Relaxed structures: ZrNbCoSi2

In ZrNbCoSi2, every Nb atom was replaced by Ti or Ta. Each began in the structure of ZrNbCoSi2, and the atoms and the lattice relaxed within its symmetry.

ZrNbCoSi2 (I-4m2), spin-polarized, relaxed in r2SCAN (VASP):
{"group": "I-4m2", "cell": {"a": 3.81, "c": 10.969}, "sites": [["Co", "2d", 0, 0.5, 0.75], ["Nb", "2c", 0, 0.5, 0.25], ["Si", "4e", 0, 0, 0.3947], ["Zr", "2a", 0, 0, 0]]}

ZrNbCoSi2 (I-4m2), spin-polarized, relaxed in PBEsol (VASP):
{"group": "I-4m2", "cell": {"a": 3.776, "c": 10.899}, "sites": [["Co", "2d", 0, 0.5, 0.75], ["Nb", "2c", 0, 0.5, 0.25], ["Si", "4e", 0, 0, 0.3944], ["Zr", "2a", 0, 0, 0]]}

ZrNbCoSi2 (I-4m2), spin-polarized, relaxed in mBEEF (VASP):
{"group": "I-4m2", "cell": {"a": 3.795, "c": 10.892}, "sites": [["Co", "2d", 0, 0.5, 0.75], ["Nb", "2c", 0, 0.5, 0.25], ["Si", "4e", 0, 0, 0.3948], ["Zr", "2a", 0, 0, 0]]}

ZrTaCoSi2 (I-4m2), spin-polarized, relaxed in r2SCAN (VASP):
{"group": "I-4m2", "cell": {"a": 3.802, "c": 10.974}, "sites": [["Co", "2d", 0, 0.5, 0.75], ["Si", "4e", 0, 0, 0.3949], ["Ta", "2c", 0, 0.5, 0.25], ["Zr", "2a", 0, 0, 0]]}

ZrTaCoSi2 (I-4m2), spin-polarized, relaxed in mBEEF (VASP):
{"group": "I-4m2", "cell": {"a": 3.784, "c": 10.879}, "sites": [["Co", "2d", 0, 0.5, 0.75], ["Si", "4e", 0, 0, 0.3947], ["Ta", "2c", 0, 0.5, 0.25], ["Zr", "2a", 0, 0, 0]]}
